Relaxed structures: TiSn3S7Te

A uniaxial stress strained TiSn3S7Te along [11-20]. Positive strain is tensile. Indices refer to the conventional cell of the ordered crystal (P3m1). The atoms and the rest of the lattice relaxed, so that the only stress is the imposed one.

TiSn3S7Te (P3m1), -1.2% uniaxial strain along [11-20], relaxed in r2SCAN+rVV10 (VASP):
{"group": "Cm", "cell": {"a": 6.351, "b": 3.61, "c": 24.21, "beta": 90.02}, "sites": [["S", "2a", 0.0028, 0, 0.0075], ["S", "2a", 0.0033, 0, 0.4859], ["S", "2a", 0.1685, 0.5, 0.8855], ["S", "2a", 0.1688, 0.5, 0.3773], ["S", "2a", 0.3308, 0, 0.1326], ["S", "2a", 0.3328, 0, 0.6105], ["S", "2a", 0.497, 0.5, 0.2543], ["Sn", "2a", 0.1639, 0.5, 0.1936], ["Sn", "2a", 0.1653, 0.5, 0.671], ["Sn", "2a", 0.3356, 0, 0.9469], ["Te", "2a", 0.4951, 0.5, 0.7534], ["Ti", "2a", 0.3362, 0, 0.4314]]}

TiSn3S7Te (P3m1), -1.2% uniaxial strain along [11-20], relaxed in rev-vdW-DF2 (VASP):
{"group": "Cm", "cell": {"a": 6.307, "b": 3.609, "c": 24.265, "beta": 90.07}, "sites": [["S", "2a", 0.0015, 0, 0.5153], ["S", "2a", 0.0024, 0, 0.9889], ["S", "2a", 0.168, 0.5, 0.6246], ["S", "2a", 0.1689, 0.5, 0.1134], ["S", "2a", 0.3314, 0, 0.3953], ["S", "2a", 0.3329, 0, 0.8677], ["S", "2a", 0.4983, 0.5, 0.7437], ["Sn", "2a", 0.1636, 0.5, 0.3334], ["Sn", "2a", 0.1656, 0.5, 0.8056], ["Sn", "2a", 0.3356, 0, 0.0507], ["Te", "2a", 0.497, 0.5, 0.2412], ["Ti", "2a", 0.3348, 0, 0.5703]]}

TiSn3S7Te (P3m1), +1.2% uniaxial strain along [11-20], relaxed in r2SCAN+rVV10 (VASP):
{"group": "Cm", "cell": {"a": 6.303, "b": 3.697, "c": 24.072, "beta": 90.03}, "sites": [["S", "2a", 0.0029, 0, 0.0075], ["S", "2a", 0.0036, 0, 0.4856], ["S", "2a", 0.1647, 0.5, 0.1326], ["S", "2a", 0.1651, 0.5, 0.6107], ["S", "2a", 0.3352, 0, 0.8857], ["S", "2a", 0.3357, 0, 0.3775], ["S", "2a", 0.4978, 0.5, 0.2541], ["Sn", "2a", 0.169, 0.5, 0.947], ["Sn", "2a", 0.3309, 0, 0.6712], ["Sn", "2a", 0.3312, 0, 0.1935], ["Te", "2a", 0.4942, 0.5, 0.7532], ["Ti", "2a", 0.1697, 0.5, 0.4313]]}

TiSn3S7Te (P3m1), +2.4% uniaxial strain along [11-20], relaxed in r2SCAN+rVV10 (VASP):
{"group": "Cm", "cell": {"a": 6.278, "b": 3.741, "c": 24.007, "beta": 90.01}, "sites": [["S", "2a", 0.0061, 0, 0.0076], ["S", "2a", 0.0067, 0, 0.4854], ["S", "2a", 0.1626, 0.5, 0.1327], ["S", "2a", 0.1633, 0.5, 0.6106], ["S", "2a", 0.3379, 0, 0.8858], ["S", "2a", 0.3381, 0, 0.3776], ["S", "2a", 0.4953, 0.5, 0.2541], ["Sn", "2a", 0.1717, 0.5, 0.9471], ["Sn", "2a", 0.3278, 0, 0.671], ["Sn", "2a", 0.329, 0, 0.1935], ["Te", "2a", 0.4892, 0.5, 0.7532], ["Ti", "2a", 0.1723, 0.5, 0.4313]]}

TiSn3S7Te (P3m1), +2.4% uniaxial strain along [11-20], relaxed in rev-vdW-DF2 (VASP):
{"group": "Cm", "cell": {"a": 6.285, "b": 3.74, "c": 23.787, "beta": 90.03}, "sites": [["S", "2a", 0.0064, 0, 0.9906], ["S", "2a", 0.0073, 0, 0.5142], ["S", "2a", 0.1625, 0.5, 0.8688], ["S", "2a", 0.1635, 0.5, 0.3919], ["S", "2a", 0.3377, 0, 0.1161], ["S", "2a", 0.3388, 0, 0.6233], ["S", "2a", 0.4942, 0.5, 0.7439], ["Sn", "2a", 0.1717, 0.5, 0.0528], ["Sn", "2a", 0.3276, 0, 0.3299], ["Sn", "2a", 0.3284, 0, 0.8063], ["Te", "2a", 0.4893, 0.5, 0.2432], ["Ti", "2a", 0.1725, 0.5, 0.5691]]}

TiSn3S7Te (P3m1), +2.4% uniaxial strain along [11-20], other dimensions held, relaxed in r2SCAN+rVV10 (VASP):
{"group": "Cm", "cell": {"a": 6.328, "b": 3.741, "c": 24.141, "beta": 90.0}, "sites": [["S", "2a", 0.0043, 0, 0.5151], ["S", "2a", 0.0045, 0, 0.9931], ["S", "2a", 0.1635, 0.5, 0.8668], ["S", "2a", 0.1649, 0.5, 0.3888], ["S", "2a", 0.3364, 0, 0.6217], ["S", "2a", 0.3369, 0, 0.1138], ["S", "2a", 0.4965, 0.5, 0.7463], ["Sn", "2a", 0.1705, 0.5, 0.053], ["Sn", "2a", 0.33, 0, 0.8064], ["Sn", "2a", 0.3301, 0, 0.3288], ["Te", "2a", 0.4926, 0.5, 0.2476], ["Ti", "2a", 0.1698, 0.5, 0.5686]]}

TiSn3S7Te (P3m1), +2.4% uniaxial strain along [11-20], other dimensions held, relaxed in rev-vdW-DF2 (VASP):
{"group": "Cm", "cell": {"a": 6.326, "b": 3.74, "c": 23.978, "beta": 90.0}, "sites": [["S", "2a", 0.0043, 0, 0.5148], ["S", "2a", 0.0053, 0, 0.9915], ["S", "2a", 0.1636, 0.5, 0.868], ["S", "2a", 0.1647, 0.5, 0.3911], ["S", "2a", 0.3361, 0, 0.6227], ["S", "2a", 0.3372, 0, 0.1157], ["S", "2a", 0.496, 0.5, 0.7444], ["Sn", "2a", 0.1709, 0.5, 0.0531], ["Sn", "2a", 0.3297, 0, 0.3297], ["Sn", "2a", 0.3299, 0, 0.8061], ["Te", "2a", 0.493, 0.5, 0.2438], ["Ti", "2a", 0.1691, 0.5, 0.5691]]}
